Relaxed structures: V2Ir3Zn

One point defect at a time was put into V2Ir3Zn: V vacancy; Zn-on-V antisite. The perfect cell has 24 atoms. Its lattice was held, and the atoms relaxed.

A neutral V vacancy in V2Ir3Zn (P4/mmm), 24-atom cell, relaxed in r2SCAN:
{"group": "I4mm", "cell": {"a": 5.605, "c": 20.908}, "sites": [["Ir", "8c", 0.2436, 0.2436, 0.0043], ["Ir", "8c", 0.2438, 0.2438, 0.1585], ["Ir", "8c", 0.2483, 0.2483, 0.3366], ["V", "2a", 0, 0, 0.4268], ["V", "2a", 0, 0, 0.5853], ["V", "2a", 0, 0, 0.9136], ["V", "4b", 0, 0.5, 0.0862], ["V", "4b", 0, 0.5, 0.4145], ["Zn", "2a", 0, 0, 0.2483], ["Zn", "2a", 0, 0, 0.7451], ["Zn", "4b", 0, 0.5, 0.2482]]}

A neutral V vacancy in V2Ir3Zn (P4/mmm), 24-atom cell, relaxed in PBEsol:
{"group": "I4mm", "cell": {"a": 5.551, "c": 21.022}, "sites": [["Ir", "8c", 0.2437, 0.2437, 0.1587], ["Ir", "8c", 0.2438, 0.2438, 0.0037], ["Ir", "8c", 0.2483, 0.2483, 0.3368], ["V", "2a", 0, 0, 0.4263], ["V", "2a", 0, 0, 0.5849], ["V", "2a", 0, 0, 0.9141], ["V", "4b", 0, 0.5, 0.0857], ["V", "4b", 0, 0.5, 0.4153], ["Zn", "2a", 0, 0, 0.2485], ["Zn", "2a", 0, 0, 0.7454], ["Zn", "4b", 0, 0.5, 0.2483]]}

A neutral Zn-on-V antisite in V2Ir3Zn (P4/mmm), 24-atom cell, relaxed in r2SCAN:
{"group": "I4mm", "cell": {"a": 5.605, "c": 20.908}, "sites": [["Ir", "8c", 0.2492, 0.2492, 0.1634], ["Ir", "8c", 0.2496, 0.2496, 0.3355], ["Ir", "8c", 0.2498, 0.2498, 0.5008], ["V", "2a", 0, 0, 0.4196], ["V", "2a", 0, 0, 0.5865], ["V", "2a", 0, 0, 0.9139], ["V", "4b", 0, 0.5, 0.0869], ["V", "4b", 0, 0.5, 0.4136], ["Zn", "2a", 0, 0, 0.083], ["Zn", "2a", 0, 0, 0.2498], ["Zn", "2a", 0, 0, 0.7482], ["Zn", "4b", 0, 0.5, 0.2496]]}

A neutral Zn-on-V antisite in V2Ir3Zn (P4/mmm), 24-atom cell, relaxed in PBEsol:
{"group": "I4mm", "cell": {"a": 5.551, "c": 21.022}, "sites": [["Ir", "8c", 0.2491, 0.2491, 0.1634], ["Ir", "8c", 0.2496, 0.2496, 0.3358], ["Ir", "8c", 0.2497, 0.2497, 0.5004], ["V", "2a", 0, 0, 0.4193], ["V", "2a", 0, 0, 0.5861], ["V", "2a", 0, 0, 0.9143], ["V", "4b", 0, 0.5, 0.0866], ["V", "4b", 0, 0.5, 0.414], ["Zn", "2a", 0, 0, 0.0828], ["Zn", "2a", 0, 0, 0.25], ["Zn", "2a", 0, 0, 0.7484], ["Zn", "4b", 0, 0.5, 0.2498]]}
